Relaxed structures: SnHgZn2S4

Biaxial strain was applied to SnHgZn2S4 in the (001) plane. Positive strain is tensile. The atoms and the rest of the lattice relaxed, so that the only stress is the imposed one.

SnHgZn2S4 (I-42m), -1% biaxial strain in the (001) plane, relaxed in HSE06 (VASP):
{"group": "I-42m", "cell": {"a": 5.647, "c": 12.167}, "sites": [["Hg", "2b", 0, 0, 0.5], ["S", "8i", 0.2343, 0.2343, 0.3551], ["Sn", "2a", 0, 0, 0], ["Zn", "4d", 0, 0.5, 0.25]]}

SnHgZn2S4 (I-42m), -1% biaxial strain in the (001) plane, relaxed in PBEsol (VASP):
{"group": "I-42m", "cell": {"a": 5.558, "c": 12.144}, "sites": [["Hg", "2b", 0, 0, 0.5], ["S", "8i", 0.2347, 0.2347, 0.3541], ["Sn", "2a", 0, 0, 0], ["Zn", "4d", 0, 0.5, 0.25]]}

SnHgZn2S4 (I-42m), -1% biaxial strain in the (001) plane, relaxed in r2SCAN (VASP):
{"group": "I-42m", "cell": {"a": 5.594, "c": 12.243}, "sites": [["Hg", "2b", 0, 0, 0.5], ["S", "8i", 0.235, 0.235, 0.3538], ["Sn", "2a", 0, 0, 0], ["Zn", "4d", 0, 0.5, 0.25]]}

SnHgZn2S4 (I-42m), -2% biaxial strain in the (001) plane, relaxed in HSE06 (VASP):
{"group": "I-42m", "cell": {"a": 5.589, "c": 12.313}, "sites": [["Hg", "2b", 0, 0, 0.5], ["S", "8i", 0.2344, 0.2344, 0.3554], ["Sn", "2a", 0, 0, 0], ["Zn", "4d", 0, 0.5, 0.25]]}

SnHgZn2S4 (I-42m), -2% biaxial strain in the (001) plane, relaxed in PBEsol (VASP):
{"group": "I-42m", "cell": {"a": 5.502, "c": 12.291}, "sites": [["Hg", "2b", 0, 0, 0.5], ["S", "8i", 0.2349, 0.2349, 0.3544], ["Sn", "2a", 0, 0, 0], ["Zn", "4d", 0, 0.5, 0.25]]}

SnHgZn2S4 (I-42m), -2% biaxial strain in the (001) plane, relaxed in r2SCAN (VASP):
{"group": "I-42m", "cell": {"a": 5.538, "c": 12.392}, "sites": [["Hg", "2b", 0, 0, 0.5], ["S", "8i", 0.2353, 0.2353, 0.3541], ["Sn", "2a", 0, 0, 0], ["Zn", "4d", 0, 0.5, 0.25]]}

SnHgZn2S4 (I-42m), -3% biaxial strain in the (001) plane, relaxed in HSE06 (VASP):
{"group": "I-42m", "cell": {"a": 5.532, "c": 12.455}, "sites": [["Hg", "2b", 0, 0, 0.5], ["S", "8i", 0.2346, 0.2346, 0.3556], ["Sn", "2a", 0, 0, 0], ["Zn", "4d", 0, 0.5, 0.25]]}

SnHgZn2S4 (I-42m), -3% biaxial strain in the (001) plane, relaxed in PBEsol (VASP):
{"group": "I-42m", "cell": {"a": 5.446, "c": 12.434}, "sites": [["Hg", "2b", 0, 0, 0.5], ["S", "8i", 0.2351, 0.2351, 0.3546], ["Sn", "2a", 0, 0, 0], ["Zn", "4d", 0, 0.5, 0.25]]}

SnHgZn2S4 (I-42m), -3% biaxial strain in the (001) plane, relaxed in r2SCAN (VASP):
{"group": "I-42m", "cell": {"a": 5.481, "c": 12.534}, "sites": [["Hg", "2b", 0, 0, 0.5], ["S", "8i", 0.2355, 0.2355, 0.3543], ["Sn", "2a", 0, 0, 0], ["Zn", "4d", 0, 0.5, 0.25]]}

SnHgZn2S4 (I-42m), -3% biaxial strain in the (001) plane, other dimensions held, relaxed in HSE06 (VASP):
{"group": "I-42m", "cell": {"a": 5.532, "c": 12.019}, "sites": [["Hg", "2b", 0, 0, 0.5], ["S", "8i", 0.2341, 0.2341, 0.3548], ["Sn", "2a", 0, 0, 0], ["Zn", "4d", 0, 0.5, 0.25]]}

SnHgZn2S4 (I-42m), -3% biaxial strain in the (001) plane, other dimensions held, relaxed in PBEsol (VASP):
{"group": "I-42m", "cell": {"a": 5.446, "c": 11.993}, "sites": [["Hg", "2b", 0, 0, 0.5], ["S", "8i", 0.2345, 0.2345, 0.3539], ["Sn", "2a", 0, 0, 0], ["Zn", "4d", 0, 0.5, 0.25]]}

SnHgZn2S4 (I-42m), -3% biaxial strain in the (001) plane, other dimensions held, relaxed in r2SCAN (VASP):
{"group": "I-42m", "cell": {"a": 5.481, "c": 12.093}, "sites": [["Hg", "2b", 0, 0, 0.5], ["S", "8i", 0.2348, 0.2348, 0.3537], ["Sn", "2a", 0, 0, 0], ["Zn", "4d", 0, 0.5, 0.25]]}
